Crystal record: HfSn3S8 (Pmmm)

This crystal was built from HfZr3O8 (Pmmm; itself made from ZrO2 by substitution) by replacing Zr by Sn, then replacing O by S.

How was it computed?
PBEsol: plane-wave DFT (VASP), gave the structure
SevenNet-l3i5: machine-learned potential, relaxed for itself

Computing times, on virtual CPUs of a shared server
Method | k-points | One run
PBEsol (VASP) | 7×5×4 | 3.7 min on 2 CPUs
SevenNet-l3i5 | n/a | under 1 s on 1 CPU
One run is the wall time to compute the 12-atom cell from scratch, at fixed geometry with those k-points, plus any analysis of its bands, orbitals and charges, which differs between methods.

The cell's proportions changed by 27% as it relaxed. A machine-learned potential finds that this structure, once disturbed, distorts and gains at least 124 meV per atom. The density of states is a broadened average over interpolated bands, and can be 20% or more from the value at the Fermi level itself. In a related crystal, the density of states within 0.4 eV of E_F still moved on a denser k-mesh. The formation energy's elemental references include the S8 molecule.

Where are the atoms?
The crystal is orthorhombic (Pmmm). Its primitive cell in fractional coordinates:
a, b, c = 4.213, 5.922, 10.725 Å; α, β, γ = 90°, 90°, 90°
S 0.5 0.6843 0.7297
S 0.5 0.3157 0.7297
S 0 0.2467 0.5
S 0 0.7533 0.5
S 0.5 0.6843 0.2703
S 0.5 0.3157 0.2703
S 0 0.1829 0
S 0 0.8171 0
Sn 0 0 0.7165
Sn 0 0 0.2835
Sn 0.5 0.5 0
Hf 0.5 0.5 0.5

What does the calculation predict?
Formation energy (eV/atom): PBEsol gives −0.422, SevenNet-l3i5 gives −0.402
Volume per atom (Å³): PBEsol gives 22.30, SevenNet-l3i5 gives 24.32
Density of states within 0.4 eV of E_F (states/eV per atom): PBEsol gives 0.21

It has no band gap in PBEsol, and the states at the Fermi level are mainly S p.

What is known of its stability?
At 0 K, SevenNet-l3i5 finds it unstable, with imaginary vibration at the zone centre (down to 72i cm⁻¹).